Relaxed structures: Sc3Hf2ZrN6

Films of Sc3Hf2ZrN6 with (010) faces were cut to different thicknesses. Each has the bulk's composition, and bare surfaces. Indices refer to the conventional cell of the ordered crystal (C2/m). On the hexagonal axes of the simpler crystal in which Zr and Hf aren't told apart, (010) is of the type {11-20}. The in-plane lattice was held at the bulk's, and all atoms relaxed.

The (010) surface of Sc3Hf2ZrN6 (C2/m), 4.8 Å film, relaxed in r2SCAN:
12
Lattice="5.5363 0.0011 0 -1.8459 5.2197 0 0 0 16.2067" pbc="T T F"
Sc 0 0 6.571
N 3.614 1.351 6.6
Hf 1.845 2.61 6.57
N 0.076 3.87 6.6
Zr 2.768 0.001 8.103
N 0.942 1.332 8.103
Sc -0.923 2.61 8.103
N 2.748 3.889 8.103
Sc 0 0 9.636
N 3.614 1.351 9.607
Hf 1.845 2.61 9.636
N 0.076 3.87 9.607

The (010) surface of Sc3Hf2ZrN6 (C2/m), 4.8 Å film, relaxed in PBEsol:
12
Lattice="5.5018 0.0016 0 -1.8339 5.1848 0 0 0 16.2067" pbc="T T F"
Sc 0 0 6.599
N 3.599 1.338 6.59
Hf 1.834 2.593 6.594
N 0.069 3.848 6.59
Zr 2.751 0.001 8.103
N 0.933 1.324 8.103
Sc -0.917 2.592 8.103
N 2.735 3.863 8.103
Sc 0 0 9.608
N 3.599 1.338 9.617
Hf 1.834 2.593 9.613
N 0.069 3.848 9.617

The (010) surface of Sc3Hf2ZrN6 (C2/m), 9.5 Å film, relaxed in r2SCAN:
24
Lattice="5.5363 0.0011 0 -1.8459 5.2197 0 0 0 20.9683" pbc="T T F"
Sc 0 0 6.554
N 3.629 1.347 6.591
Hf 1.845 2.61 6.594
N 0.061 3.874 6.591
Zr 2.768 0.001 7.989
N 0.938 1.332 8.04
Sc -0.923 2.61 8.028
N 2.752 3.889 8.04
Sc 0 0 9.688
N 3.665 1.311 9.71
Hf 1.845 2.61 9.708
N 0.025 3.91 9.71
Hf 2.768 0.001 11.26
N 0.948 1.3 11.258
Sc -0.923 2.61 11.281
N 2.742 3.921 11.258
Sc 0 0 12.94
N 3.675 1.279 12.928
N 0.015 3.942 12.928
Zr 1.845 2.61 12.979
Hf 2.768 0.001 14.375
N 0.984 1.264 14.377
Sc -0.923 2.61 14.414
N 2.706 3.957 14.377

The (010) surface of Sc3Hf2ZrN6 (C2/m), 9.5 Å film, relaxed in PBEsol:
24
Lattice="5.5018 0.0016 0 -1.8339 5.1848 0 0 0 20.9683" pbc="T T F"
Sc 0 0 6.605
N 3.61 1.337 6.601
Hf 1.834 2.593 6.637
N 0.058 3.849 6.601
Zr 2.751 0.001 8.024
N 0.925 1.318 8.054
Sc -0.917 2.592 8.055
N 2.742 3.868 8.054
Sc 0 0 9.698
N 3.651 1.303 9.71
Hf 1.834 2.593 9.716
N 0.017 3.883 9.71
Hf 2.751 0.001 11.252
N 0.934 1.291 11.258
Sc -0.917 2.592 11.271
N 2.734 3.895 11.258
Sc 0 0 12.913
N 3.659 1.276 12.914
Zr 1.834 2.593 12.944
N 0.008 3.911 12.914
Hf 2.751 0.001 14.331
N 0.975 1.257 14.367
Sc -0.917 2.592 14.363
N 2.693 3.929 14.367

The (010) surface of Sc3Hf2ZrN6 (C2/m), 14.3 Å film, relaxed in r2SCAN:
36
Lattice="5.5363 0.0011 0 -1.8459 5.2197 0 0 0 25.7298" pbc="T T F"
Sc 0 0 6.571
N 3.631 1.346 6.564
Hf 1.845 2.61 6.603
N 0.059 3.874 6.564
Zr 2.768 0.001 7.962
N 0.931 1.327 8.019
Sc -0.923 2.61 8.002
N 2.759 3.894 8.019
Sc 0 0 9.666
N 3.665 1.307 9.709
Hf 1.845 2.61 9.673
N 0.025 3.914 9.709
Hf 2.768 0.001 11.238
N 0.941 1.297 11.26
Sc -0.923 2.61 11.251
N 2.749 3.923 11.26
Sc 0 0 12.865
N 3.676 1.279 12.865
Zr 1.845 2.61 12.865
N 0.015 3.941 12.865
Hf 2.768 0.001 14.492
N 0.941 1.297 14.47
Sc -0.923 2.61 14.479
N 2.749 3.923 14.47
N 3.665 1.307 16.021
N 0.025 3.914 16.021
Sc 0 0 16.064
Hf 1.845 2.61 16.056
N 0.931 1.327 17.711
Sc -0.923 2.61 17.728
N 2.759 3.894 17.711
Zr 2.768 0.001 17.768
Hf 1.845 2.61 19.127
Sc 0 0 19.159
N 3.631 1.346 19.165
N 0.059 3.874 19.165

The (010) surface of Sc3Hf2ZrN6 (C2/m), 14.3 Å film, relaxed in PBEsol:
36
Lattice="5.5018 0.0016 0 -1.8339 5.1848 0 0 0 25.7298" pbc="T T F"
Sc 0 0 6.62
N 3.613 1.336 6.594
N 0.055 3.851 6.594
Hf 1.834 2.593 6.65
Zr 2.751 0.001 8.008
Sc -0.917 2.592 8.042
N 0.921 1.315 8.051
N 2.747 3.871 8.051
Sc 0 0 9.688
N 3.65 1.299 9.724
Hf 1.834 2.593 9.697
N 0.018 3.888 9.724
Hf 2.751 0.001 11.25
N 0.93 1.289 11.273
Sc -0.917 2.592 11.263
N 2.738 3.897 11.273
Sc 0 0 12.865
N 3.656 1.275 12.865
Zr 1.834 2.593 12.865
N 0.011 3.911 12.865
Hf 2.751 0.001 14.479
N 0.93 1.289 14.457
Sc -0.917 2.592 14.467
N 2.738 3.897 14.457
Sc 0 0 16.042
N 3.65 1.299 16.006
Hf 1.834 2.593 16.033
N 0.018 3.888 16.006
Zr 2.751 0.001 17.722
N 0.921 1.315 17.679
Sc -0.917 2.592 17.688
N 2.747 3.871 17.679
Sc 0 0 19.11
N 3.613 1.336 19.136
Hf 1.834 2.593 19.079
N 0.055 3.851 19.136
